Relaxed structures: NiPdIn2

The Pd and Ni atoms of NiPdIn2 were arranged in different patterns on the sites that they share. All patterns used one cell of 12 atoms with 6 of these sites, and the atoms and the lattice relaxed.

NiPdIn2 (Pmmm), Pmmm order, relaxed in r2SCAN:
{"group": "Pmmm", "cell": {"a": 3.205, "b": 4.53, "c": 13.497}, "sites": [["In", "1b", 0.5, 0, 0], ["In", "1h", 0.5, 0.5, 0.5], ["In", "2s", 0.5, 0, 0.3427], ["In", "2t", 0.5, 0.5, 0.1772], ["Ni", "1c", 0, 0, 0.5], ["Ni", "2r", 0, 0.5, 0.3403], ["Pd", "1e", 0, 0.5, 0], ["Pd", "2q", 0, 0, 0.1723]]}

NiPdIn2 (Pmmm), Pmmm order, relaxed in PBEsol:
{"group": "Pmmm", "cell": {"a": 3.187, "b": 4.507, "c": 13.423}, "sites": [["In", "1b", 0.5, 0, 0], ["In", "1h", 0.5, 0.5, 0.5], ["In", "2s", 0.5, 0, 0.3425], ["In", "2t", 0.5, 0.5, 0.1768], ["Ni", "1c", 0, 0, 0.5], ["Ni", "2r", 0, 0.5, 0.34], ["Pd", "1e", 0, 0.5, 0], ["Pd", "2q", 0, 0, 0.1723]]}

NiPdIn2 (Pmmm), P4/mmm order, relaxed in r2SCAN:
{"group": "Pmmm", "cell": {"a": 3.253, "b": 4.486, "c": 4.49}, "sites": [["In", "1d", 0.5, 0, 0.5], ["In", "1f", 0.5, 0.5, 0], ["Ni", "1g", 0, 0.5, 0.5], ["Pd", "1a", 0, 0, 0]]}

NiPdIn2 (Pmmm), P4/mmm order, relaxed in PBEsol:
{"group": "Pmmm", "cell": {"a": 3.231, "b": 4.465, "c": 4.47}, "sites": [["In", "1d", 0.5, 0, 0.5], ["In", "1f", 0.5, 0.5, 0], ["Ni", "1g", 0, 0.5, 0.5], ["Pd", "1a", 0, 0, 0]]}

NiPdIn2 (Pmm2), relaxed in PBEsol:
{"group": "Pmm2", "cell": {"a": 3.197, "b": 4.495, "c": 13.418}, "sites": [["In", "1c", 0.5, 0, 0.16], ["In", "1c", 0.5, 0, 0.5043], ["In", "1c", 0.5, 0, 0.8209], ["In", "1d", 0.5, 0.5, 0.3181], ["In", "1d", 0.5, 0.5, 0.6681], ["In", "1d", 0.5, 0.5, 0.9925], ["Ni", "1a", 0, 0, 0.6629], ["Ni", "1b", 0, 0.5, 0.1542], ["Ni", "1b", 0, 0.5, 0.8307], ["Pd", "1a", 0, 0, 0.3342], ["Pd", "1a", 0, 0, 0.9891], ["Pd", "1b", 0, 0.5, 0.4932]]}
